AgCrGe2O6 (C2/c)

The starting structure is that of NaFeSi2O6 (C2/c), with Fe replaced by Cr, Si replaced by Ge, and Na replaced by Ag.

Method
VASP relaxed the atoms and the lattice in PBE+U, with PBE PAW potentials (O, Cr_pv, Ge_d, Ag), a 520 eV cutoff, Gaussian smearing of 0.05 eV, U = 3.7 eV on Cr d and 4×4×4 k-points along the computed cell's own vectors. r2SCAN was run once at that geometry, with no U, from the same starting spins. Its potential for Cr has the 3p shell in the core. The spins are collinear and spin–orbit coupling is left out, so no moment has an orbital part. An atom's moment is the part within a sphere round it, so the atoms' moments needn't add up to the cell's. In a test, such moments on V to Ni lay typically 0.2 to 0.4 μB from measured ordered moments. In a test, a search of spin orders like the one below ended with antiparallel spins for three in four known antiferromagnets, and with parallel ones for seven in eight ferromagnets.

Computing times, on virtual CPUs of a shared Intel Xeon server
Method | k-points | Work | Runs | Total CPU time
PBE+U (VASP) | 4×4×4 | 1 cell of 20 atoms, relaxed | 3 | 77 min
r2SCAN (VASP) | 4×4×4 | 1 cell of 20 atoms, fixed geometry | 1 | 71 min
A total includes any relaxation, mostly from another method's geometry, and further runs for band edges, spin states, other properties or references, whose cells and meshes can differ.

The PBE+U formation energy is against the pure elements, each relaxed by the same method but with no U on Cr. It includes the fitted corrections of Wang et al. (2021) that the Materials Project uses: −0.687 eV for each O and −1.999 eV for each Cr. In a test on known compounds, such values lay typically 0.05 eV per atom from measured enthalpies, and over 0.18 in one case of ten. It doesn't show whether the crystal is stable against other compounds.

Results
Net spin moment of the 20-atom cell: PBE+U gives 6.00 μB, r2SCAN gives 6.00 μB
Formation energy: PBE+U gives −1.868 eV/atom
Volume: PBE+U gives 12.38 Å³ per atom

In PBE+U the state given has parallel spins, and a gap at the computed k-points. Its spins started with sizes of 4 μB on Cr. The crystal was first relaxed from a start with parallel spins, and one other pattern of signs was then tried at that geometry. The first state is the one given. The other had antiparallel spins that cancel, and lay 3 meV per atom of Cr above it. So small a difference leaves the true order open. The relaxation kept the symmetry of the atoms and their starting spins. Any distortions of under 0.02 Å were then averaged out.

Structure
The crystal is monoclinic (C2/c). Its 20-atom cell in fractional coordinates:
a, b, c = 6.84, 6.84, 5.602 Å; α, β, γ = 103.32°, 103.32°, 83.43°
O 0.0286 0.1811 0.1272
O 0.8189 0.9714 0.3728
O 0.9714 0.8189 0.8728
O 0.1811 0.0286 0.6272
O 0.08 0.6268 0.2832
O 0.3732 0.92 0.2168
O 0.92 0.3732 0.7168
O 0.6268 0.08 0.7832
O 0.3586 0.3605 0.011
O 0.6395 0.6414 0.489
O 0.6414 0.6395 0.989
O 0.3605 0.3586 0.511
Cr 0.0909 0.9091 0.25
Cr 0.9091 0.0909 0.75
Ge 0.1922 0.3837 0.2196
Ge 0.6163 0.8078 0.2804
Ge 0.8078 0.6163 0.7804
Ge 0.3837 0.1922 0.7196
Ag 0.7006 0.2994 0.25
Ag 0.2994 0.7006 0.75

Spin moments in μB, in the same order of atoms:
PBE+U: −0.03 −0.03 −0.03 −0.03 0.00 0.00 0.00 0.00 0.00 0.00 0.00 0.00 2.94 2.94 0.01 0.01 0.01 0.01 0.00 0.00
r2SCAN: −0.02 −0.02 −0.02 −0.02 0.01 0.01 0.01 0.01 0.00 0.00 0.00 0.00 2.88 2.88 0.01 0.01 0.01 0.01 0.00 0.00